Crystal record: Ti2PtAu (P4/mmm)

Ti2PtAu was built from Ti2PtCu (P4/mmm; itself made from CuZr by substitution) by replacing Cu by Au.

How was it computed?
GPAW relaxed the cell in PBEsol, with GPAW's PBE PAW data sets, plane waves to 650 eV, Gaussian smearing of 0.1 eV. A copy was also relaxed with the machine-learned potential PET-OMat-S and RPBE (VASP).

Computing times, on virtual CPUs of a shared server
Method | k-points | One run
PBEsol (GPAW) | 11×11×6 | 85 s on 2 CPUs
RPBE (VASP) | 11×11×6 | not given
SCAN (VASP) | 11×11×6 | not given
PET-OMat-S | n/a | under 1 s on 1 CPU
One run is the wall time to compute the 4-atom cell from scratch, at fixed geometry with those k-points, plus any analysis of its bands, orbitals and charges, which differs between methods.

The cell's proportions changed by 46% as it relaxed. The density of states is a broadened average over interpolated bands, and can be 20% or more from the value at the Fermi level itself. The Fermi velocity is from interpolated bands, which at times puts it 10 to 20% too low.

What does the calculation predict?
Property | PBEsol | PET-OMat-S | RPBE
Formation energy (eV/atom) | −0.650 | −0.644 | −0.608
Volume per atom (Å³) | 15.66 | 16.22 | 16.62
Bulk modulus (GPa) | n/a | 154 | n/a
Density of states at E_F (states/eV per atom) | 1.23 | n/a | 1.33
Mean Fermi velocity (10⁵ m/s) | 3.2 | n/a | 3.1

It has no band gap in PBEsol, and the states at the Fermi level are mainly Ti d. With 15×15×8 k-points in place of 11×11×6, PBEsol gives a mean Fermi velocity of 3.5 × 10⁵ m/s. The force field EAM has no result, as it relaxes the parent to another structure.

What is known of its stability?
At 0 K, PET-OMat-S finds no imaginary vibration in a supercell of 64 atoms.

Where are the atoms?
The crystal is tetragonal, P4/mmm (No. 123), with a = 2.831 Å, c = 7.816 Å. Its sites are Ti 2h (1/2, 1/2, 0.259); Au 1a (0, 0, 0); Pt 1b (0, 0, 1/2).